Computed properties of MgSc3O (Cmcm)

This crystal was built from MgSc3O (Pm-3m; itself a constructed crystal) by relaxing it anew from a structure of space group Cmcm.

How was it computed?
Structure relaxed by r2SCAN in the program VASP. Also run on that structure: vdW-DF3-opt2 (Quantum ESPRESSO). Relaxed separately: PBEsol (GPAW) and the machine-learned potential SevenNet-0.

Computing times, on virtual CPUs of a shared Intel Xeon server
Method | k-points | One run
r2SCAN (VASP) | 10×10×4 | not given
PBEsol (GPAW) | 10×10×4 | 39 min on 8 CPUs
vdW-DF3-opt2 (Quantum ESPRESSO) | 10×10×4 | not given
SevenNet-0 | n/a | under 1 s on 1 CPU
One run is the wall time to compute the 10-atom cell from scratch, at fixed geometry with those k-points, plus any analysis of its bands, orbitals and charges, which differs between methods.

vdW-DF3-opt2 is a nonlocal van der Waals functional of the third generation, whose exchange and kernel were fitted together to molecular dimers. The density of states is a broadened average over interpolated bands, and can be 20% or more from the value at the Fermi level itself.

What does the calculation predict?
Formation energy (eV/atom): r2SCAN gives −1.297, PBEsol gives −1.242, SevenNet-0 gives −1.281
Volume per atom (Å³): r2SCAN gives 18.52, PBEsol gives 17.94, SevenNet-0 gives 17.91
Bulk modulus (GPa): SevenNet-0 gives 92
Density of states at E_F (states/eV per atom): r2SCAN gives 0.68, PBEsol gives 0.80, vdW-DF3-opt2 gives 0.81

It has no band gap in r2SCAN, and the states at the Fermi level are mainly Sc d.

What is known of its stability?
At 0 K, SevenNet-0 finds it unstable, with imaginary vibration in a supercell of 40 atoms (down to 105i cm⁻¹). In r2SCAN another structure, of space group Pm-3m, lies 58 meV/atom lower.

Where are the atoms?
The crystal is orthorhombic (Cmcm). Its primitive cell in POSCAR format:
MgSc3O
1.0
1.6619 -6.1943 0
1.6619 6.1943 0
0 0 8.9937
O Mg Sc
2 2 6
Direct
0 0 0
0 0 0.5
0.2593 0.7407 0.25
0.7407 0.2593 0.75
0.9661 0.0339 0.25
0.0339 0.9661 0.75
0.6181 0.3819 0.0396
0.3819 0.6181 0.9604
0.3819 0.6181 0.5396
0.6181 0.3819 0.4604